Relaxed structures: ZrS

In ZrS, one Zr atom in 18 was replaced by Ti, Mo or Hf. All runs used one cell of 36 atoms, in which the atoms and the lattice relaxed.

ZrS (I41md), relaxed in HSE06:
{"group": "I4_1md", "cell": {"a": 3.424, "c": 11.975}, "sites": [["S", "4a", 0, 0, 0.1666], ["Zr", "4a", 0, 0, 0.75]]}

ZrS (I41md), relaxed in HISS+SOC:
{"group": "I4_1md", "cell": {"a": 3.422, "c": 11.954}, "sites": [["S", "4a", 0, 0, 0.1667], ["Zr", "4a", 0, 0, 0.7499]]}

Ti substituting for Zr in ZrS (I41md), 1 in 18, relaxed in r2SCAN:
{"group": "Imm2", "cell": {"a": 10.3, "b": 10.308, "c": 12.028}, "sites": [["S", "2a", 0, 0, 0.4167], ["S", "2b", 0, 0.5, 0.6661], ["S", "4c", 0.1639, 0, 0.1637], ["S", "4c", 0.1663, 0.5, 0.9165], ["S", "4d", 0, 0.1669, 0.6664], ["S", "4d", 0, 0.3335, 0.4165], ["S", "8e", 0.163, 0.1643, 0.918], ["S", "8e", 0.1667, 0.3335, 0.1668], ["Ti", "2a", 0, 0, 0.9995], ["Zr", "2b", 0, 0.5, 0.2503], ["Zr", "4c", 0.1661, 0, 0.7509], ["Zr", "4c", 0.1679, 0.5, 0.4999], ["Zr", "4d", 0, 0.1664, 0.2495], ["Zr", "4d", 0, 0.3327, 0.0002], ["Zr", "8e", 0.1673, 0.3333, 0.7502], ["Zr", "8e", 0.1675, 0.1673, 0.4998]]}

Ti substituting for Zr in ZrS (I41md), 1 in 18, relaxed in PBEsol:
{"group": "Imm2", "cell": {"a": 10.182, "b": 10.189, "c": 11.882}, "sites": [["S", "2a", 0, 0, 0.4166], ["S", "2b", 0, 0.5, 0.6662], ["S", "4c", 0.1638, 0, 0.1633], ["S", "4c", 0.1663, 0.5, 0.9165], ["S", "4d", 0, 0.1671, 0.6662], ["S", "4d", 0, 0.3334, 0.4164], ["S", "8e", 0.1627, 0.164, 0.9181], ["S", "8e", 0.1668, 0.3337, 0.1669], ["Ti", "2a", 0, 0, 0.9997], ["Zr", "2b", 0, 0.5, 0.2503], ["Zr", "4c", 0.1659, 0, 0.7508], ["Zr", "4c", 0.1675, 0.5, 0.4999], ["Zr", "4d", 0, 0.1664, 0.2494], ["Zr", "4d", 0, 0.3329, 0.0004], ["Zr", "8e", 0.1673, 0.3332, 0.7502], ["Zr", "8e", 0.1675, 0.1674, 0.4998]]}

Ti substituting for Zr in ZrS (I41md), 1 in 18, relaxed in HSE06:
{"group": "Imm2", "cell": {"a": 10.237, "b": 10.244, "c": 11.944}, "sites": [["S", "2a", 0, 0, 0.4167], ["S", "2b", 0, 0.5, 0.6661], ["S", "4c", 0.1639, 0, 0.1637], ["S", "4c", 0.1663, 0.5, 0.9166], ["S", "4d", 0, 0.1669, 0.6664], ["S", "4d", 0, 0.3335, 0.4165], ["S", "8e", 0.1629, 0.1643, 0.918], ["S", "8e", 0.1668, 0.3336, 0.1669], ["Ti", "2a", 0, 0, 0.9996], ["Zr", "2b", 0, 0.5, 0.2502], ["Zr", "4c", 0.1662, 0, 0.7509], ["Zr", "4c", 0.1679, 0.5, 0.4999], ["Zr", "4d", 0, 0.1663, 0.2493], ["Zr", "4d", 0, 0.3326, 0.0001], ["Zr", "8e", 0.1672, 0.3333, 0.7501], ["Zr", "8e", 0.1674, 0.1673, 0.4998]]}

Ti substituting for Zr in ZrS (I41md), 1 in 18, relaxed in HISS+SOC:
{"group": "Imm2", "cell": {"a": 10.231, "b": 10.239, "c": 11.922}, "sites": [["S", "2a", 0, 0, 0.4168], ["S", "2b", 0, 0.5, 0.666], ["S", "4c", 0.164, 0, 0.1639], ["S", "4c", 0.1663, 0.5, 0.9166], ["S", "4d", 0, 0.1668, 0.6666], ["S", "4d", 0, 0.3336, 0.4166], ["S", "8e", 0.163, 0.1645, 0.918], ["S", "8e", 0.1667, 0.3335, 0.1668], ["Ti", "2a", 0, 0, 0.9996], ["Zr", "2b", 0, 0.5, 0.2502], ["Zr", "4c", 0.1665, 0, 0.751], ["Zr", "4c", 0.1682, 0.5, 0.4998], ["Zr", "4d", 0, 0.1662, 0.2493], ["Zr", "4d", 0, 0.3325, 0], ["Zr", "8e", 0.1673, 0.3333, 0.7501], ["Zr", "8e", 0.1674, 0.1672, 0.4998]]}

Mo substituting for Zr in ZrS (I41md), 1 in 18, relaxed in r2SCAN:
{"group": "Imm2", "cell": {"a": 10.284, "b": 10.32, "c": 12.034}, "sites": [["Mo", "2a", 0, 0, 0.9748], ["S", "2a", 0, 0, 0.4164], ["S", "2b", 0, 0.5, 0.1666], ["S", "4c", 0.166, 0.5, 0.9169], ["S", "4c", 0.168, 0, 0.6663], ["S", "4d", 0, 0.1693, 0.1683], ["S", "4d", 0, 0.3347, 0.4185], ["S", "8e", 0.1653, 0.1658, 0.917], ["S", "8e", 0.1668, 0.3337, 0.6675], ["Zr", "2b", 0, 0.5, 0.7508], ["Zr", "4c", 0.1645, 0, 0.2487], ["Zr", "4c", 0.1703, 0.5, 0.4998], ["Zr", "4d", 0, 0.1653, 0.7532], ["Zr", "4d", 0, 0.3303, 0.001], ["Zr", "8e", 0.1662, 0.3332, 0.2511], ["Zr", "8e", 0.1666, 0.167, 0.5007]]}

Mo substituting for Zr in ZrS (I41md), 1 in 18, relaxed in PBEsol:
{"group": "Imm2", "cell": {"a": 10.185, "b": 10.199, "c": 11.831}, "sites": [["Mo", "2a", 0, 0, 0.9957], ["S", "2a", 0, 0, 0.4165], ["S", "2b", 0, 0.5, 0.1657], ["S", "4c", 0.1664, 0.5, 0.9164], ["S", "4c", 0.1673, 0, 0.6659], ["S", "4d", 0, 0.1654, 0.1647], ["S", "4d", 0, 0.3348, 0.4171], ["S", "8e", 0.1646, 0.1637, 0.9179], ["S", "8e", 0.1659, 0.333, 0.6674], ["Zr", "2b", 0, 0.5, 0.7507], ["Zr", "4c", 0.1651, 0, 0.2476], ["Zr", "4c", 0.1685, 0.5, 0.5003], ["Zr", "4d", 0, 0.1651, 0.7524], ["Zr", "4d", 0, 0.3317, 0.9998], ["Zr", "8e", 0.1665, 0.3329, 0.2501], ["Zr", "8e", 0.1672, 0.1679, 0.5]]}

Mo substituting for Zr in ZrS (I41md), 1 in 18, relaxed in HSE06:
{"group": "Imm2", "cell": {"a": 10.211, "b": 10.257, "c": 11.986}, "sites": [["Mo", "2a", 0, 0, 0.9701], ["S", "2a", 0, 0, 0.4165], ["S", "2b", 0, 0.5, 0.1667], ["S", "4c", 0.1657, 0.5, 0.9172], ["S", "4c", 0.168, 0, 0.6666], ["S", "4d", 0, 0.1698, 0.169], ["S", "4d", 0, 0.3348, 0.4187], ["S", "8e", 0.1657, 0.1663, 0.9167], ["S", "8e", 0.1671, 0.334, 0.6674], ["Zr", "2b", 0, 0.5, 0.7508], ["Zr", "4c", 0.1644, 0, 0.2489], ["Zr", "4c", 0.1707, 0.5, 0.4992], ["Zr", "4d", 0, 0.1657, 0.7534], ["Zr", "4d", 0, 0.3296, 0.0013], ["Zr", "8e", 0.1661, 0.3333, 0.2513], ["Zr", "8e", 0.1666, 0.1667, 0.5011]]}

Hf substituting for Zr in ZrS (I41md), 1 in 18, relaxed in r2SCAN:
{"group": "Imm2", "cell": {"a": 10.326, "b": 10.328, "c": 12.048}, "sites": [["Hf", "2a", 0, 0, 0.9999], ["S", "2a", 0, 0, 0.4164], ["S", "2b", 0, 0.5, 0.1668], ["S", "4c", 0.1668, 0.5, 0.9165], ["S", "4c", 0.1669, 0, 0.6664], ["S", "4d", 0, 0.1658, 0.1652], ["S", "4d", 0, 0.3334, 0.4166], ["S", "8e", 0.1656, 0.1656, 0.9172], ["S", "8e", 0.1665, 0.3332, 0.6667], ["Zr", "2b", 0, 0.5, 0.7501], ["Zr", "4c", 0.1668, 0, 0.2496], ["Zr", "4c", 0.167, 0.5, 0.5004], ["Zr", "4d", 0, 0.1661, 0.7501], ["Zr", "4d", 0, 0.3336, 0.0001], ["Zr", "8e", 0.1667, 0.1669, 0.4999], ["Zr", "8e", 0.1668, 0.3332, 0.2501]]}

Hf substituting for Zr in ZrS (I41md), 1 in 18, relaxed in PBEsol:
{"group": "Imm2", "cell": {"a": 10.208, "b": 10.21, "c": 11.906}, "sites": [["Hf", "2a", 0, 0, 0.9999], ["S", "2a", 0, 0, 0.4164], ["S", "2b", 0, 0.5, 0.1667], ["S", "4c", 0.1668, 0.5, 0.9164], ["S", "4c", 0.1669, 0, 0.6664], ["S", "4d", 0, 0.166, 0.1654], ["S", "4d", 0, 0.3334, 0.4166], ["S", "8e", 0.1658, 0.1658, 0.9171], ["S", "8e", 0.1665, 0.3332, 0.6667], ["Zr", "2b", 0, 0.5, 0.7501], ["Zr", "4c", 0.1668, 0, 0.2497], ["Zr", "4c", 0.1669, 0.5, 0.5004], ["Zr", "4d", 0, 0.1662, 0.7501], ["Zr", "4d", 0, 0.3335, 0], ["Zr", "8e", 0.1667, 0.1668, 0.5], ["Zr", "8e", 0.1667, 0.3333, 0.2501]]}

Hf substituting for Zr in ZrS (I41md), 1 in 18, relaxed in HSE06:
{"group": "Imm2", "cell": {"a": 10.265, "b": 10.267, "c": 11.967}, "sites": [["Hf", "2a", 0, 0, 0.9998], ["S", "2a", 0, 0, 0.4165], ["S", "2b", 0, 0.5, 0.1668], ["S", "4c", 0.1668, 0.5, 0.9165], ["S", "4c", 0.1668, 0, 0.6665], ["S", "4d", 0, 0.1661, 0.1656], ["S", "4d", 0, 0.3334, 0.4167], ["S", "8e", 0.1659, 0.166, 0.9171], ["S", "8e", 0.1665, 0.3332, 0.6667], ["Zr", "2b", 0, 0.5, 0.75], ["Zr", "4c", 0.1669, 0, 0.2497], ["Zr", "4c", 0.1669, 0.5, 0.5003], ["Zr", "4d", 0, 0.1662, 0.75], ["Zr", "4d", 0, 0.3336, 0], ["Zr", "8e", 0.1667, 0.1668, 0.4999], ["Zr", "8e", 0.1668, 0.3333, 0.2501]]}

Hf substituting for Zr in ZrS (I41md), 1 in 18, relaxed in HISS+SOC:
{"group": "Imm2", "cell": {"a": 10.259, "b": 10.261, "c": 11.945}, "sites": [["Hf", "2a", 0, 0, 0.9998], ["S", "2a", 0, 0, 0.4165], ["S", "2b", 0, 0.5, 0.1668], ["S", "4c", 0.1667, 0.5, 0.9166], ["S", "4c", 0.1668, 0, 0.6665], ["S", "4d", 0, 0.166, 0.1655], ["S", "4d", 0, 0.3334, 0.4167], ["S", "8e", 0.1658, 0.1659, 0.9172], ["S", "8e", 0.1665, 0.3332, 0.6668], ["Zr", "2b", 0, 0.5, 0.75], ["Zr", "4c", 0.1668, 0, 0.2496], ["Zr", "4c", 0.1669, 0.5, 0.5003], ["Zr", "4d", 0, 0.1661, 0.75], ["Zr", "4d", 0, 0.3336, 0], ["Zr", "8e", 0.1667, 0.1668, 0.4999], ["Zr", "8e", 0.1668, 0.3332, 0.25]]}
